Computed properties of RuCo2NiSi8 (Pmmm)

The starting structure is that of NiSi2 (Fm-3m), with 1/2 of the Ni replaced by Co and 1/4 of the Ni replaced by Ru in one ordered arrangement.

How was it computed?
The DFT code relaxed the cell in PBEsol, with the DFT code's soft PAW datasets, plane waves to 420 eV, Gaussian smearing of 0.1 eV. A copy was also relaxed with the machine-learned potential PET-OMat-S and r2SCAN.

Computing times, on virtual CPUs of a shared Intel Xeon (Granite Rapids) server
Method | k-points | One run
PBEsol | 8×5×4 | 1.6 min on 1 CPU
r2SCAN | 8×5×4 | 3.2 min on 2 CPUs
PET-OMat-S | n/a | under 1 s on 1 CPU
One run is the wall time to compute the 12-atom cell from scratch, at fixed geometry with those k-points, plus any analysis of its bands, orbitals and charges, which differs between methods.

A machine-learned potential finds that this structure, once disturbed, distorts and gains at least 18 meV per atom. The density of states is a broadened average over interpolated bands, and can be 20% or more from the value at the Fermi level itself. The properties listed below are for a state with no moment on Co or Ni.

Where are the atoms?
{"space_group": "Pmmm (No. 47)", "abc_angstrom": [3.777, 5.539, 7.543], "angles": [90, 90, 90], "sites": [["Si", "2m", 0, 0.2523, 0], ["Si", "2n", 0, 0.2263, 0.5], ["Si", "4v", 0.5, 0.2373, 0.2443], ["Co", "2q", 0, 0, 0.2408], ["Ni", "1f", 0.5, 0.5, 0], ["Ru", "1h", 0.5, 0.5, 0.5]]}

What does the calculation predict?
Method | Formation energy (eV/atom) | Volume per atom (Å³) | Bulk modulus (GPa) | Density of states within 0.4 eV of E_F (states/eV per atom)
PBEsol | −0.505 | 13.15 | n/a | 0.33
PET-OMat-S | −0.391 | 13.58 | 154 | n/a
r2SCAN | −0.382 | 13.18 | n/a | 0.31

It has no band gap in PBEsol.

What is known of its stability?
At 0 K, PBEsol finds no imaginary vibration at the zone centre, though PET-OMat-S finds it unstable, with imaginary vibration in a supercell of 48 atoms (down to 150i cm⁻¹).